Relaxed structures: LaSc3As4Se4

Biaxial strain was applied to LaSc3As4Se4 in the (010) plane. Positive strain is tensile. Indices refer to the conventional cell of the ordered crystal (Pm). The atoms and the rest of the lattice relaxed, so that the only stress is the imposed one.

LaSc3As4Se4 (Pm), relaxed in N12 (VASP):
{"group": "Pm", "cell": {"a": 6.973, "b": 3.728, "c": 9.329, "beta": 90.85}, "sites": [["As", "1a", 0.1212, 0, 0.5323], ["As", "1a", 0.5974, 0, 0.9667], ["As", "1b", 0.3891, 0.5, 0.0476], ["As", "1b", 0.9142, 0.5, 0.4421], ["La", "1a", 0.7208, 0, 0.6553], ["Sc", "1a", 0.2187, 0, 0.8475], ["Sc", "1b", 0.2827, 0.5, 0.3315], ["Sc", "1b", 0.7772, 0.5, 0.1605], ["Se", "1a", 0.0805, 0, 0.1528], ["Se", "1a", 0.575, 0, 0.3365], ["Se", "1b", 0.3906, 0.5, 0.6683], ["Se", "1b", 0.9326, 0.5, 0.8588]]}

LaSc3As4Se4 (Pm), +0.75% biaxial strain in the (010) plane, relaxed in HSE06 (VASP):
{"group": "Pm", "cell": {"a": 7.125, "b": 3.757, "c": 9.532, "beta": 90.46}, "sites": [["As", "1a", 0.1175, 0, 0.5309], ["As", "1a", 0.599, 0, 0.9686], ["As", "1b", 0.3926, 0.5, 0.0457], ["As", "1b", 0.9142, 0.5, 0.4442], ["La", "1a", 0.7201, 0, 0.6578], ["Sc", "1a", 0.2174, 0, 0.8452], ["Sc", "1b", 0.2821, 0.5, 0.3264], ["Sc", "1b", 0.7807, 0.5, 0.1647], ["Se", "1a", 0.0787, 0, 0.1516], ["Se", "1a", 0.5723, 0, 0.3392], ["Se", "1b", 0.3917, 0.5, 0.6689], ["Se", "1b", 0.9336, 0.5, 0.8568]]}

LaSc3As4Se4 (Pm), +0.75% biaxial strain in the (010) plane, relaxed in PBEsol (VASP):
{"group": "Pm", "cell": {"a": 7.059, "b": 3.739, "c": 9.425, "beta": 90.7}, "sites": [["As", "1a", 0.1213, 0, 0.5327], ["As", "1a", 0.6, 0, 0.9667], ["As", "1b", 0.3885, 0.5, 0.0469], ["As", "1b", 0.912, 0.5, 0.4426], ["La", "1a", 0.7207, 0, 0.6564], ["Sc", "1a", 0.2174, 0, 0.8464], ["Sc", "1b", 0.2831, 0.5, 0.3304], ["Sc", "1b", 0.779, 0.5, 0.1617], ["Se", "1a", 0.0807, 0, 0.1519], ["Se", "1a", 0.575, 0, 0.338], ["Se", "1b", 0.3911, 0.5, 0.6678], ["Se", "1b", 0.9313, 0.5, 0.8586]]}

LaSc3As4Se4 (Pm), +0.75% biaxial strain in the (010) plane, relaxed in r2SCAN (VASP):
{"group": "Pm", "cell": {"a": 7.154, "b": 3.772, "c": 9.618, "beta": 90.51}, "sites": [["As", "1a", 0.1187, 0, 0.5304], ["As", "1a", 0.599, 0, 0.969], ["As", "1b", 0.3933, 0.5, 0.0458], ["As", "1b", 0.9154, 0.5, 0.4444], ["La", "1a", 0.7211, 0, 0.6578], ["Sc", "1a", 0.219, 0, 0.8451], ["Sc", "1b", 0.2797, 0.5, 0.3247], ["Sc", "1b", 0.7782, 0.5, 0.1665], ["Se", "1a", 0.0757, 0, 0.1521], ["Se", "1a", 0.5698, 0, 0.3392], ["Se", "1b", 0.3938, 0.5, 0.671], ["Se", "1b", 0.9363, 0.5, 0.8539]]}

LaSc3As4Se4 (Pm), +0.75% biaxial strain in the (010) plane, relaxed in N12 (VASP):
{"group": "Pm", "cell": {"a": 7.025, "b": 3.708, "c": 9.397, "beta": 90.87}, "sites": [["As", "1a", 0.1205, 0, 0.532], ["As", "1a", 0.5976, 0, 0.9667], ["As", "1b", 0.3899, 0.5, 0.0479], ["As", "1b", 0.9142, 0.5, 0.4417], ["La", "1a", 0.7217, 0, 0.6556], ["Sc", "1a", 0.2197, 0, 0.8476], ["Sc", "1b", 0.2812, 0.5, 0.3303], ["Sc", "1b", 0.7765, 0.5, 0.1613], ["Se", "1a", 0.0793, 0, 0.1527], ["Se", "1a", 0.5735, 0, 0.3366], ["Se", "1b", 0.3916, 0.5, 0.6696], ["Se", "1b", 0.9343, 0.5, 0.858]]}

LaSc3As4Se4 (Pm), +1.5% biaxial strain in the (010) plane, relaxed in HSE06 (VASP):
{"group": "Pm", "cell": {"a": 7.178, "b": 3.74, "c": 9.603, "beta": 90.46}, "sites": [["As", "1a", 0.117, 0, 0.5304], ["As", "1a", 0.5997, 0, 0.9691], ["As", "1b", 0.3933, 0.5, 0.0455], ["As", "1b", 0.9142, 0.5, 0.4442], ["La", "1a", 0.721, 0, 0.6583], ["Sc", "1a", 0.2186, 0, 0.8445], ["Sc", "1b", 0.2802, 0.5, 0.3245], ["Sc", "1b", 0.7793, 0.5, 0.1665], ["Se", "1a", 0.0772, 0, 0.1519], ["Se", "1a", 0.5707, 0, 0.3394], ["Se", "1b", 0.393, 0.5, 0.6702], ["Se", "1b", 0.9357, 0.5, 0.8555]]}

LaSc3As4Se4 (Pm), +1.5% biaxial strain in the (010) plane, relaxed in PBEsol (VASP):
{"group": "Pm", "cell": {"a": 7.112, "b": 3.719, "c": 9.495, "beta": 90.7}, "sites": [["As", "1a", 0.1207, 0, 0.5324], ["As", "1a", 0.6003, 0, 0.9668], ["As", "1b", 0.3891, 0.5, 0.047], ["As", "1b", 0.9121, 0.5, 0.4424], ["La", "1a", 0.7212, 0, 0.6567], ["Sc", "1a", 0.218, 0, 0.8462], ["Sc", "1b", 0.282, 0.5, 0.3291], ["Sc", "1b", 0.7784, 0.5, 0.1625], ["Se", "1a", 0.0796, 0, 0.152], ["Se", "1a", 0.5738, 0, 0.3382], ["Se", "1b", 0.3919, 0.5, 0.6688], ["Se", "1b", 0.9327, 0.5, 0.8579]]}

LaSc3As4Se4 (Pm), +1.5% biaxial strain in the (010) plane, relaxed in r2SCAN (VASP):
{"group": "Pm", "cell": {"a": 7.207, "b": 3.753, "c": 9.69, "beta": 90.51}, "sites": [["As", "1a", 0.1184, 0, 0.5297], ["As", "1a", 0.5997, 0, 0.9696], ["As", "1b", 0.3938, 0.5, 0.0455], ["As", "1b", 0.9155, 0.5, 0.4446], ["La", "1a", 0.7224, 0, 0.6585], ["Sc", "1a", 0.2205, 0, 0.844], ["Sc", "1b", 0.2773, 0.5, 0.3225], ["Sc", "1b", 0.7759, 0.5, 0.1691], ["Se", "1a", 0.0737, 0, 0.1525], ["Se", "1a", 0.5681, 0, 0.3396], ["Se", "1b", 0.3956, 0.5, 0.6722], ["Se", "1b", 0.939, 0.5, 0.8522]]}

LaSc3As4Se4 (Pm), +1.5% biaxial strain in the (010) plane, relaxed in N12 (VASP):
{"group": "Pm", "cell": {"a": 7.077, "b": 3.69, "c": 9.467, "beta": 90.87}, "sites": [["As", "1a", 0.1201, 0, 0.5315], ["As", "1a", 0.5976, 0, 0.9668], ["As", "1b", 0.3902, 0.5, 0.0481], ["As", "1b", 0.9144, 0.5, 0.4414], ["La", "1a", 0.7231, 0, 0.6559], ["Sc", "1a", 0.2206, 0, 0.8472], ["Sc", "1b", 0.28, 0.5, 0.3292], ["Sc", "1b", 0.7751, 0.5, 0.1624], ["Se", "1a", 0.078, 0, 0.1529], ["Se", "1a", 0.5721, 0, 0.3371], ["Se", "1b", 0.393, 0.5, 0.6705], ["Se", "1b", 0.9359, 0.5, 0.8571]]}

LaSc3As4Se4 (Pm), +2.25% biaxial strain in the (010) plane, relaxed in HSE06 (VASP):
{"group": "Pm", "cell": {"a": 7.231, "b": 3.722, "c": 9.674, "beta": 90.46}, "sites": [["As", "1a", 0.1167, 0, 0.5298], ["As", "1a", 0.6004, 0, 0.9696], ["As", "1b", 0.3939, 0.5, 0.0453], ["As", "1b", 0.9143, 0.5, 0.4443], ["La", "1a", 0.7221, 0, 0.659], ["Sc", "1a", 0.2199, 0, 0.8436], ["Sc", "1b", 0.2781, 0.5, 0.3224], ["Sc", "1b", 0.7775, 0.5, 0.1687], ["Se", "1a", 0.0755, 0, 0.1522], ["Se", "1a", 0.569, 0, 0.3396], ["Se", "1b", 0.3946, 0.5, 0.6714], ["Se", "1b", 0.9381, 0.5, 0.8539]]}

LaSc3As4Se4 (Pm), +2.25% biaxial strain in the (010) plane, relaxed in PBEsol (VASP):
{"group": "Pm", "cell": {"a": 7.165, "b": 3.7, "c": 9.565, "beta": 90.7}, "sites": [["As", "1a", 0.1203, 0, 0.532], ["As", "1a", 0.6005, 0, 0.967], ["As", "1b", 0.3896, 0.5, 0.0471], ["As", "1b", 0.9122, 0.5, 0.4422], ["La", "1a", 0.7219, 0, 0.6571], ["Sc", "1a", 0.2188, 0, 0.8458], ["Sc", "1b", 0.2808, 0.5, 0.3278], ["Sc", "1b", 0.7777, 0.5, 0.1636], ["Se", "1a", 0.0785, 0, 0.1521], ["Se", "1a", 0.5725, 0, 0.3384], ["Se", "1b", 0.3929, 0.5, 0.6699], ["Se", "1b", 0.9345, 0.5, 0.8569]]}

LaSc3As4Se4 (Pm), +2.25% biaxial strain in the (010) plane, relaxed in r2SCAN (VASP):
{"group": "Pm", "cell": {"a": 7.26, "b": 3.736, "c": 9.762, "beta": 90.51}, "sites": [["As", "1a", 0.1182, 0, 0.5291], ["As", "1a", 0.6004, 0, 0.9704], ["As", "1b", 0.3942, 0.5, 0.0452], ["As", "1b", 0.9156, 0.5, 0.445], ["La", "1a", 0.7239, 0, 0.6593], ["Sc", "1a", 0.2224, 0, 0.8425], ["Sc", "1b", 0.2745, 0.5, 0.3204], ["Sc", "1b", 0.7733, 0.5, 0.1719], ["Se", "1a", 0.0713, 0, 0.1532], ["Se", "1a", 0.5661, 0, 0.3399], ["Se", "1b", 0.3977, 0.5, 0.6732], ["Se", "1b", 0.9422, 0.5, 0.85]]}

LaSc3As4Se4 (Pm), +2.25% biaxial strain in the (010) plane, relaxed in N12 (VASP):
{"group": "Pm", "cell": {"a": 7.13, "b": 3.672, "c": 9.537, "beta": 90.87}, "sites": [["As", "1a", 0.1196, 0, 0.5311], ["As", "1a", 0.598, 0, 0.9672], ["As", "1b", 0.3908, 0.5, 0.0482], ["As", "1b", 0.9145, 0.5, 0.4412], ["La", "1a", 0.724, 0, 0.6563], ["Sc", "1a", 0.222, 0, 0.8469], ["Sc", "1b", 0.2781, 0.5, 0.3277], ["Sc", "1b", 0.7737, 0.5, 0.1637], ["Se", "1a", 0.0765, 0, 0.153], ["Se", "1a", 0.5705, 0, 0.3374], ["Se", "1b", 0.3943, 0.5, 0.6716], ["Se", "1b", 0.9381, 0.5, 0.8558]]}

LaSc3As4Se4 (Pm), +2.25% biaxial strain in the (010) plane, other dimensions held, relaxed in HSE06 (VASP):
{"group": "Pm", "cell": {"a": 7.231, "b": 3.776, "c": 9.674, "beta": 90.46}, "sites": [["As", "1a", 0.1167, 0, 0.5299], ["As", "1a", 0.5991, 0, 0.9698], ["As", "1b", 0.3944, 0.5, 0.0453], ["As", "1b", 0.9153, 0.5, 0.445], ["La", "1a", 0.7213, 0, 0.6588], ["Sc", "1a", 0.2191, 0, 0.8437], ["Sc", "1b", 0.2788, 0.5, 0.3227], ["Sc", "1b", 0.7782, 0.5, 0.1684], ["Se", "1a", 0.0763, 0, 0.1521], ["Se", "1a", 0.5697, 0, 0.3394], ["Se", "1b", 0.394, 0.5, 0.6714], ["Se", "1b", 0.9371, 0.5, 0.8537]]}

LaSc3As4Se4 (Pm), +2.25% biaxial strain in the (010) plane, other dimensions held, relaxed in PBEsol (VASP):
{"group": "Pm", "cell": {"a": 7.165, "b": 3.76, "c": 9.565, "beta": 90.7}, "sites": [["As", "1a", 0.1202, 0, 0.5319], ["As", "1a", 0.5997, 0, 0.9675], ["As", "1b", 0.3901, 0.5, 0.0467], ["As", "1b", 0.913, 0.5, 0.4431], ["La", "1a", 0.7213, 0, 0.657], ["Sc", "1a", 0.2186, 0, 0.8458], ["Sc", "1b", 0.2809, 0.5, 0.3279], ["Sc", "1b", 0.7778, 0.5, 0.1637], ["Se", "1a", 0.0795, 0, 0.152], ["Se", "1a", 0.5731, 0, 0.3385], ["Se", "1b", 0.3924, 0.5, 0.6697], ["Se", "1b", 0.9335, 0.5, 0.8564]]}

LaSc3As4Se4 (Pm), +2.25% biaxial strain in the (010) plane, other dimensions held, relaxed in r2SCAN (VASP):
{"group": "Pm", "cell": {"a": 7.26, "b": 3.792, "c": 9.762, "beta": 90.51}, "sites": [["As", "1a", 0.1182, 0, 0.5291], ["As", "1a", 0.5991, 0, 0.9704], ["As", "1b", 0.3948, 0.5, 0.0453], ["As", "1b", 0.9167, 0.5, 0.4455], ["La", "1a", 0.7232, 0, 0.659], ["Sc", "1a", 0.2216, 0, 0.8427], ["Sc", "1b", 0.2751, 0.5, 0.3206], ["Sc", "1b", 0.7739, 0.5, 0.1716], ["Se", "1a", 0.0721, 0, 0.153], ["Se", "1a", 0.5668, 0, 0.3397], ["Se", "1b", 0.3974, 0.5, 0.6734], ["Se", "1b", 0.9412, 0.5, 0.8497]]}

LaSc3As4Se4 (Pm), +2.25% biaxial strain in the (010) plane, other dimensions held, relaxed in N12 (VASP):
{"group": "Pm", "cell": {"a": 7.13, "b": 3.728, "c": 9.537, "beta": 90.87}, "sites": [["As", "1a", 0.1195, 0, 0.5309], ["As", "1a", 0.5969, 0, 0.9676], ["As", "1b", 0.3912, 0.5, 0.0478], ["As", "1b", 0.9154, 0.5, 0.442], ["La", "1a", 0.7234, 0, 0.6562], ["Sc", "1a", 0.2215, 0, 0.8468], ["Sc", "1b", 0.2785, 0.5, 0.3279], ["Sc", "1b", 0.774, 0.5, 0.1638], ["Se", "1a", 0.0774, 0, 0.1529], ["Se", "1a", 0.5711, 0, 0.3373], ["Se", "1b", 0.394, 0.5, 0.6715], ["Se", "1b", 0.9373, 0.5, 0.8552]]}
